Trigonal Mg2Hg5S7 from first principles

Mg2Hg5S7 was built from Mg2Cd5Te7 (R3m; itself made from CdTe by substitution) by replacing Te by S, then replacing Cd by Hg.

How was it computed?
Structure relaxed by HSE06 in our DFT code. Relaxed separately: r2SCAN (our DFT code) and r2SCAN+rVV10+SOC (our DFT code).

Computing times, on virtual CPUs of a shared AMD EPYC server
Method | k-points | One run
HSE06 (our DFT code) | 4×4×4 | 2 min on 4 CPUs
r2SCAN (our DFT code) | 7×7×7 | 2.6 min on 2 CPUs
r2SCAN+rVV10+SOC (our DFT code) | 7×7×7 | 2.6 min on 6 CPUs
mTASK (VASP) | 7×7×7 | not given
SCAN0 (VASP) | 4×4×4 | not given
One run is the wall time to compute the 14-atom cell from scratch, at fixed geometry with those k-points, plus any analysis of its bands, orbitals and charges, which differs between methods. Semilocal runs correct the energies, forces and stresses of HSE06 (our DFT code) for a coarse k-mesh, and a single run's time leaves them out.

The formation energy's elemental references include the S8 molecule. The HSE06 k-mesh is coarse, which can put its gap about 0.05 eV off.

Where are the atoms?
data_Mg2Hg5S7
_symmetry_space_group_name_H-M 'R3m'
_symmetry_Int_Tables_number 160
_cell_length_a 4.143
_cell_length_b 4.143
_cell_length_c 70.634
_cell_angle_alpha 90
_cell_angle_beta 90
_cell_angle_gamma 120
loop_
_atom_site_label
_atom_site_fract_x
_atom_site_fract_y
_atom_site_fract_z
Mg1 0 0 0.2859
Mg2 0 0 0.1436
Hg1 0 0 0.9986
Hg2 0 0 0.572
Hg3 0 0 0.8563
Hg4 0 0 0.4297
Hg5 0 0 0.7143
S1 0 0 0.9623
S2 0 0 0.2511
S3 0 0 0.5358
S4 0 0 0.82
S5 0 0 0.1089
S6 0 0 0.3935
S7 0 0 0.678

What is known of its stability?
At 0 K, HSE06 finds no imaginary vibration at the zone centre.

What does the calculation predict?
Band gap (eV): HSE06 gives 1.00, r2SCAN gives 0.42, r2SCAN+rVV10+SOC gives 0.37
Formation energy (eV/atom): HSE06 gives −0.622, r2SCAN gives −0.631, r2SCAN+rVV10+SOC gives −0.677
Volume per atom (Å³): HSE06 gives 25.00, r2SCAN gives 25.04, r2SCAN+rVV10+SOC gives 24.49
Harmonic-mean electron mass (m_e): r2SCAN gives 0.071, r2SCAN+rVV10+SOC gives 0.070

In HSE06 the gap is direct. SCAN0 typically makes a semiconductor's gap 0.7 eV too wide. The hybrid SCAN0 in the program VASP disagrees on the band gap, giving 1.75 eV. PBEsol in our DFT code disagrees on the band gap, giving 0.06 eV.